Crystal record: Mn2Ir4TlAl (P4/mmm)

This crystal was derived from Fe2Ir4GaAl (P4/mmm) by replacing Fe by Mn, then replacing Ga by Tl.

Method
VASP relaxed the cell in PBEsol, with PBE PAW potentials (Al, Mn_pv, Ir, Tl_d), a 500 eV cutoff, Gaussian smearing of 0.1 eV. That geometry also served for the hybrid HSE06 (our DFT code).

Computing times, on virtual CPUs of a shared AMD EPYC server
Method | k-points | One run
PBEsol (VASP) | 9×9×6 | not given
TASK (VASP) | 9×9×6 | not given
r2SCAN (our DFT code) | 9×9×6 | 81 s on 1 CPU
HSE06 (our DFT code) | 7×7×5 | 86 s on 8 CPUs
PBEsol+DMFT (w2dynamics) | 10×10×6 | not given
One run is the wall time to compute the 8-atom cell from scratch, at fixed geometry with those k-points, plus any analysis of its bands, orbitals and charges, which differs between methods. DMFT's k-points and times are for primitive cells, which can have fewer atoms, and one run covers its bands and all the iterations of its loop.

The cell's proportions changed by 22% as it relaxed. The formation energy's elemental references include antiferromagnetic fcc Mn. The anisotropy is the energy with the spins across an axis, as a mean over such directions, less that with them along it. Here that axis is the crystal's main axis of symmetry. It is the spin-orbit part alone, with no dipolar or shape energy, for a perfectly ordered crystal at 0 K, from the magnetic force theorem on a finer k-mesh than the one listed (in the first method, 16×16×9). In tests on 17 metals, PBEsol gave the measured sign for 16, but came within a factor of two for only 10. HSE06 tends to make a metal's bands too wide and its moments too large, so a GGA is often nearer to measurement. Bulk Mn2Ir4TlAl was computed with parallel spins. At its relaxed geometry under PBEsol, the lower of two antiparallel starts ends about 45 meV per magnetic atom lower, so the moment, gap and stability given are not the ground state's.

Properties
Property | PBEsol | HSE06
Formation energy (eV/atom) | −0.157 | n/a
Spin moment per atom (μB) | 0.79 | 0.96
Volume per atom (Å³) | 14.40 | n/a
Magnetocrystalline anisotropy (positive for an easy axis), in meV/atom | 0.260 | n/a

It has no band gap in PBEsol, and the states at the Fermi level are mainly Ir d and Mn d. It has none in HSE06 either. With levels on about a quarter more k-points along each axis than its usual fine mesh, PBEsol gives a magnetocrystalline anisotropy (positive for an easy axis) of 0.203 meV/atom. r2SCAN in our DFT code disagrees on the magnetocrystalline anisotropy (positive for an easy axis), giving 1.565 meV/atom. Dynamical mean-field theory (PBEsol+DMFT in w2dynamics; U = 6 eV and J = 0.76 eV on Mn d) describes the paramagnet at 600 K. Such results depend on U and J. The paramagnet is a bad metal, in which d electrons of Mn scatter too strongly to form quasiparticles, so it has no mass enhancement. It has unscreened d moments of up to 3.7 μB.

Stability
At 0 K, PBEsol in our DFT code finds no imaginary vibration at the zone centre.

Structure
The crystal is tetragonal (P4/mmm). Its primitive cell in POSCAR format:
Mn2Ir4TlAl
1.0
4.0505 0 0
0 4.0505 0
0 0 7.0198
Al Mn Tl Ir
1 2 1 4
Direct
0.5 0.5 0
0 0 0
0.5 0.5 0.5
0 0 0.5
0 0.5 0.2215
0 0.5 0.7785
0.5 0 0.2215
0.5 0 0.7785